Relaxed structures: Nb5MoN6

The amount of Bi in Nb5MoN6 was varied, by putting it in place of one Nb atom (site 3 of 3) in cells of 48 and 12 atoms. In each cell the atoms and the lattice relaxed.

Bi substituting for Nb (site 3 of 3) in Nb5MoN6 (P-6m2), 5% Bi, relaxed in LDA (VASP):
{"group": "P-6m2", "cell": {"a": 5.902, "c": 16.506}, "sites": [["Bi", "1b", 0, 0, 0.5], ["Mo", "1e", "2/3", "1/3", 0], ["Mo", "3j", 0.1667, 0.3335, 0], ["N", "2h", "1/3", "2/3", 0.0798], ["N", "2h", "1/3", "2/3", 0.2467], ["N", "2h", "1/3", "2/3", 0.416], ["N", "6n", 0.329, 0.1645, 0.2451], ["N", "6n", 0.3337, 0.1668, 0.0796], ["N", "6n", 0.3591, 0.1795, 0.4083], ["Nb", "2g", 0, 0, 0.1629], ["Nb", "2i", "2/3", "1/3", 0.3254], ["Nb", "3k", 0.5006, 0.0012, 0.5], ["Nb", "6n", 0.0004, 0.5002, 0.1636], ["Nb", "6n", 0.1676, 0.3353, 0.3304]]}

Bi substituting for Nb (site 3 of 3) in Nb5MoN6 (P-6m2), 20% Bi, relaxed in LDA (VASP):
12
Lattice="2.9901 0 0 -1.495 2.5895 0 0 0 17.829" pbc="T T T"
Mo 1.356 0.796 0.012
N 1.356 2.523 1.319
Nb -0.139 1.66 2.693
N 1.356 2.523 3.991
Nb 1.356 0.797 5.415
N 1.356 2.523 6.565
Bi 1.358 2.524 8.927
N 1.356 2.523 11.289
Nb 1.356 0.797 12.439
N 1.356 2.523 13.863
Nb -0.139 1.66 15.161
N 1.356 2.523 16.535
